Computed properties of Ge2Al2S5 (P-3m1)

This crystal was modelled from Ge2Al2Te5 (P-3m1; itself made from Ge2Sb2Te5 by substitution) by replacing Te by S.

Structure relaxed by rVV10 in a DFT program.

Computing times, on virtual CPUs of a shared Intel Xeon (Granite Rapids) server
Method | k-points | One run
rVV10 | 10×10×2 | 39 s on 1 CPU
r2SCAN | 10×10×2 | 3.3 min on 1 CPU
One run is the wall time to compute the 9-atom cell from scratch, at fixed geometry with those k-points, plus any analysis of its bands, orbitals and charges, which differs between methods.

The density of states is a broadened average over interpolated bands, and can be 20% or more from the value at the Fermi level itself. The formation energy's elemental references include the S8 molecule. The geometry comes from the rVV10 functional, which tends to make lattice constants too large, by up to about 3%.

The crystal is trigonal (P-3m1). Its primitive cell in POSCAR format:
Ge2Al2S5
1.0
3.6642 0 0
-1.8321 3.1733 0
0 0 15.2601
Al Ge S
2 2 5
Direct
0 0 0.6718
0 0 0.3282
0.3333 0.6667 0.891
0.6667 0.3333 0.109
0 0 0
0.6667 0.3333 0.7795
0.3333 0.6667 0.2205
0.3333 0.6667 0.6019
0.6667 0.3333 0.3981

Formation energy (eV/atom): rVV10 gives −0.769
Volume per atom (Å³): rVV10 gives 19.72
Density of states at E_F (states/eV per atom): rVV10 gives 0.02

It has no band gap in rVV10.